LaScAlGaO6 (R3)

LaScAlGaO6 was derived from InAl3O6 (R3; itself made from Al2O3 by substitution) by replacing 33.3% of the Al by Ga in an ordered pattern, then replacing In by La, then replacing 50% of the Al by Sc in an ordered pattern.

We optimised the atoms and lattice with plane-wave PBEsol in our DFT code, keeping the symmetry. We then ran G0W0@PBE (VASP) on the result.

Computing times, on virtual CPUs of a shared Intel Xeon (Granite Rapids) server
Method | k-points | One run
PBEsol (our DFT code) | 7×7×7 | 93 s on 1 CPU
r2SCAN (our DFT code) | 7×7×7 | 69 s on 1 CPU
PBE0 (our DFT code) | 4×4×4 | 2.4 min on 2 CPUs
G0W0@PBE (VASP) | 3×3×3 | not given
One run is the wall time to compute the 10-atom cell from scratch, at fixed geometry with those k-points, plus any analysis of its bands, orbitals and charges, which differs between methods.

The G0W0@PBE gap is rough, as its k-mesh is coarse.

The crystal is trigonal (R3). Its primitive cell in JSON:
{"lattice_angstrom": [[-2.655, -1.5329, -4.4161], [0.0, 3.0657, -4.4161], [2.655, -1.5329, -4.4161]], "species": ["O", "O", "O", "O", "O", "O", "Ga", "Sc", "Al", "La"], "fractional": [[0.704, 0.4791, 0.103], [0.5682, 0.039, 0.1651], [0.4791, 0.103, 0.704], [0.103, 0.704, 0.4791], [0.039, 0.1651, 0.5682], [0.1651, 0.5682, 0.039], [0.8484, 0.8484, 0.8484], [0.1358, 0.1358, 0.1358], [0.3531, 0.3531, 0.3531], [0.6044, 0.6044, 0.6044]]}

At 0 K, PBEsol finds no imaginary vibration at the zone centre. Its PBEsol energy of mixing from LaAl2GaO6 and LaSc2GaO6 in the R3 structure is −38 meV/atom.

Band gap (eV): PBEsol gives 4.58, G0W0@PBE gives 6.79
Formation energy (eV/atom): PBEsol gives −3.008
Volume per atom (Å³): PBEsol gives 10.78
Bulk modulus (GPa): PBEsol gives 179

In PBEsol the gap is indirect; the valence edge is mainly O p; the conduction edge is mainly Sc d.